Computed properties of Hf2TaInC (P4/mmm)

This crystal was derived from Hf2TiInC (P4/mmm) by replacing Ti by Ta.

We optimised the atoms and lattice with plane-wave r2SCAN in our DFT code, keeping the symmetry. For comparison we relaxed it with PBEsol (our DFT code), the machine-learned potential PET-OMat-S and SG4 (VASP).

Computing times, on virtual CPUs of a shared AMD EPYC server
Method | k-points | One run
r2SCAN (our DFT code) | 8×8×9 | 49 s on 1 CPU
r2SCAN (VASP) | 8×8×9 | not given
PBEsol (our DFT code) | 8×8×9 | 36 s on 1 CPU
SG4 (VASP) | 8×8×9 | not given
SCAN (VASP) | 8×8×9 | not given
HSE06 (our DFT code) | 8×8×9 | 60 s on 6 CPUs
PET-OMat-S | n/a | under 1 s on 1 CPU
One run is the wall time to compute the 5-atom cell from scratch, at fixed geometry with those k-points, plus any analysis of its bands, orbitals and charges, which differs between methods.

A machine-learned potential finds that this structure, once disturbed, distorts and gains at least 8 meV per atom. The formation energy's elemental references include diamond-cubic C. SG4 is a GGA for solids, built on the semiclassical atom's expansion to fourth order.

The crystal is tetragonal (P4/mmm). Its primitive cell in JSON:
{"lattice_angstrom": [[4.5792, 0.0, 0.0], [0.0, 4.5792, 0.0], [0.0, 0.0, 4.1985]], "species": ["C", "Ta", "In", "Hf", "Hf"], "fractional": [[0.0, 0.0, 0.5], [0.0, 0.0, 0.0], [0.5, 0.5, 0.0], [0.0, 0.5, 0.5], [0.5, 0.0, 0.5]]}

At 0 K, r2SCAN finds no imaginary vibration at the zone centre, though PET-OMat-S finds it unstable, with imaginary vibration in a supercell of 80 atoms (down to 40i cm⁻¹).

Property | r2SCAN | PBEsol | PET-OMat-S | SG4
Formation energy (eV/atom) | −0.435 | −0.394 | −0.367 | −0.410
Volume per atom (Å³) | 17.61 | 17.23 | 17.80 | 17.24
Bulk modulus (GPa) | n/a | 169 | 152 | n/a
Shear modulus (GPa) | n/a | 70 | 62 | n/a
Debye temperature from elasticity (K) | n/a | 302 | 286 | n/a
Highest TO phonon at Γ (cm⁻¹) | 672 | 687 | 685 | 691

It has no band gap in r2SCAN. It has none in HSE06 either.